Tetragonal AgCu2AlO4 from first principles

This crystal was derived from AgZn2AlO4 (I-42m) by replacing Zn by Cu.

Method
We optimised the atoms and lattice with plane-wave r2SCAN in our DFT code, keeping the symmetry. We then ran PBEsol+SOC (VASP) on the result. For comparison we relaxed it with the hybrid HSE06 (our DFT code) and PBEsol (our DFT code).

Computing times, on virtual CPUs of a shared AMD EPYC server
Method | k-points | One run
r2SCAN (our DFT code) | 11×11×11 | 2.7 min on 1 CPU
PBEsol (our DFT code) | 11×11×11 | 1.8 min on 1 CPU
PBEsol+SOC (VASP) | 11×11×11 | not given
r2SCAN+rVV10 (our DFT code) | 11×11×11 | 96 s on 1 CPU
HISS (our DFT code) | 10×10×10 | 85 s on 16 CPUs
HSE06 (our DFT code) | 10×10×10 | 86 s on 16 CPUs
HSE06 (VASP) | 6×6×6 | not given
PBEsol+DMFT (w2dynamics) | 12×12×12 | not given
One run is the wall time to compute the 8-atom cell from scratch, at fixed geometry with those k-points, plus any analysis of its bands, orbitals and charges, which differs between methods. DMFT's k-points and times are for primitive cells, which can have fewer atoms, and one run covers its bands and all the iterations of its loop.

The cell's proportions changed by 31% as it relaxed. The density of states is a broadened average over interpolated bands, and can be 20% or more from the value at the Fermi level itself. Bulk AgCu2AlO4 was computed with parallel spins. At its relaxed geometry under PBEsol, the lower of two antiparallel starts ends within 15 meV per magnetic atom, so the true order is left open.

Properties
Property | r2SCAN | HSE06 | PBEsol | PBEsol+SOC
Band gap (eV) | 0.22 | 2.35 | 0.00 | 0.00
Formation energy (eV/atom) | −1.307 | −1.236 | −1.096 | n/a
Spin moment per atom (μB) | 0.25 | 0.25 | 0.25 | 0.25
Volume per atom (Å³) | 11.22 | 11.38 | 11.17 | n/a
Bulk modulus (GPa) | n/a | n/a | 127 | n/a
Density of states at E_F (states/eV per atom) | n/a | n/a | 0.32 | 0.38
Shear modulus (GPa) | n/a | n/a | 27 | n/a
Debye temperature from elasticity (K) | n/a | n/a | 319 | n/a
Highest phonon at Γ (cm⁻¹) | 699 | n/a | 670 | n/a

The r2SCAN gap is so narrow that the bands may be crossed or inverted. The hybrid HISS in our DFT code disagrees on the band gap, giving 3.25 eV. Dynamical mean-field theory (PBEsol+DMFT in w2dynamics; U = 9.4 eV and J = 0.98 eV on Cu d; a static U of 8 eV on O p) describes the paramagnet at 600 K. Such results depend on U and J, and a gap is typically 0.6 eV off. The paramagnet is an insulator, whose states are 1% Cu d just below the gap and 80% just above. It has a gap of about 2.2 eV and unscreened d moments of up to 0.9 μB.

Stability
At 0 K, r2SCAN finds no imaginary vibration at the zone centre.

Structure
The crystal is tetragonal, I-42m (No. 121), with a = 5.129 Å, c = 6.825 Å. Its sites are O 8i (0.304, 0.304, 0.156); Al 2b (0, 0, 1/2); Cu 4d (0, 1/2, 1/4); Ag 2a (0, 0, 0).